Crystal record: InB3N4 (P3m1)

This crystal was derived from InAl3N4 (P3m1; itself made from AlN by substitution) by replacing Al by B.

The geometry is from PBE (our DFT code, 420 eV cutoff) under symmetry constraints. Values from the machine-learned potential SevenNet-l3i5, r2SCAN (our DFT code) and revPBE+D3(BJ) (GPAW) follow a separate relaxation.

Computing times, on virtual CPUs of a shared Intel Xeon (Granite Rapids) server
Method | k-points | One run
PBE (our DFT code) | 16×16×4 | 37 s on 1 CPU
revPBE+D3(BJ) (GPAW) | 16×16×4 | not given
r2SCAN (our DFT code) | 16×16×4 | 2.5 min on 2 CPUs
SevenNet-l3i5 | n/a | under 1 s on 1 CPU
One run is the wall time to compute the 8-atom cell from scratch, at fixed geometry with those k-points, plus any analysis of its bands, orbitals and charges, which differs between methods.

The density of states is a broadened average over interpolated bands, and can be 20% or more from the value at the Fermi level itself.

The crystal is trigonal (P3m1). Its primitive cell in fractional coordinates:
a, b, c = 2.78, 2.78, 9.638 Å; α, β, γ = 90°, 90°, 120°
N 0 0 0.4866
N 0.6667 0.3333 0.128
N 0 0 0.9168
N 0.6667 0.3333 0.7001
B 0.6667 0.3333 0.5386
B 0 0 0.7572
B 0.6667 0.3333 0.9743
In 0 0 0.2584

Property | PBE | SevenNet-l3i5 | r2SCAN | revPBE+D3(BJ)
Band gap (eV) | 0.00 | n/a | 0.14 | 0.00
Formation energy (eV/atom) | −0.204 | −0.304 | n/a | −0.283
Volume per atom (Å³) | 8.06 | 8.00 | 7.96 | 7.83
Bulk modulus (GPa) | 246 | 231 | n/a | n/a
Density of states at E_F (states/eV per atom) | 0.14 | n/a | n/a | 0.20
Shear modulus (GPa) | 140 | 121 | n/a | n/a
Highest phonon at Γ (cm⁻¹) | 1176 | 1300 | n/a | n/a

It has no band gap in PBE, and the states at the Fermi level are mainly N p.

At 0 K, PBE finds no imaginary vibration at the zone centre.